Monoclinic Ga4AlP2As3 from first principles

This crystal was derived from In4AlP2As3 (Cm; itself made from InAs by substitution) by replacing In by Ga.

Method
Structure relaxed by r2SCAN in the program VASP. Also run on that structure: the hybrid PBE0 (VASP). Relaxed separately: PBEsol (VASP) and the machine-learned potential PET-OMAD-S.

Computing times, on virtual CPUs of a shared Intel Xeon server
Method | k-points | One run
r2SCAN (VASP) | 6×4×6 | not given
PBEsol (VASP) | 6×4×6 | not given
r2SCAN+D3(BJ) (GPAW) | 6×4×6 | 14 min on 2 CPUs
PBE0 (VASP) | 3×3×3 | not given
PET-OMAD-S | n/a | under 1 s on 1 CPU
One run is the wall time to compute the 10-atom cell from scratch, at fixed geometry with those k-points, plus any analysis of its bands, orbitals and charges, which differs between methods.

The PBE0 k-mesh misses a band edge, which was reached by a step of 0.27 eV along the r2SCAN bands. The formation energy's elemental references include orthorhombic P.

Structure
The crystal is monoclinic (Cm). Its primitive cell in extended XYZ format, in Å:
10
Lattice="0 3.9494 0 -1.518 0 5.3672 8.7357 -1.9747 5.3692" pbc="T T T"
Al -1.154 1.975 4.085
P 8.71 1.975 5.358
P 4.967 1.975 4.296
As 6.078 0 7.521
As 2.28 0 6.439
As 1.138 1.975 3.226
Ga 6.463 1.975 6.134
Ga 3.78 0 8.369
Ga 2.74 1.975 5.082
Ga 1.466 0 1.83

Al has 2 As at 2.45 and 2 P at 2.38 Å.

Properties
Property | r2SCAN | PBE0 | PBEsol | PET-OMAD-S
Band gap (eV) | 1.62 | 2.69 | 1.16 | n/a
Formation energy (eV/atom) | −0.516 | n/a | −0.372 | −0.371
Volume per atom (Å³) | 21.74 | n/a | 21.66 | 21.67
Bulk modulus (GPa) | n/a | n/a | n/a | 71
Harmonic-mean electron mass (m_e) | 0.319 | n/a | 0.077 | n/a
Harmonic-mean hole mass (m_e) | 0.21 | n/a | 0.17 | n/a

In r2SCAN the gap is indirect.

Stability
At 0 K, PET-OMAD-S finds no imaginary vibration in a supercell of 80 atoms.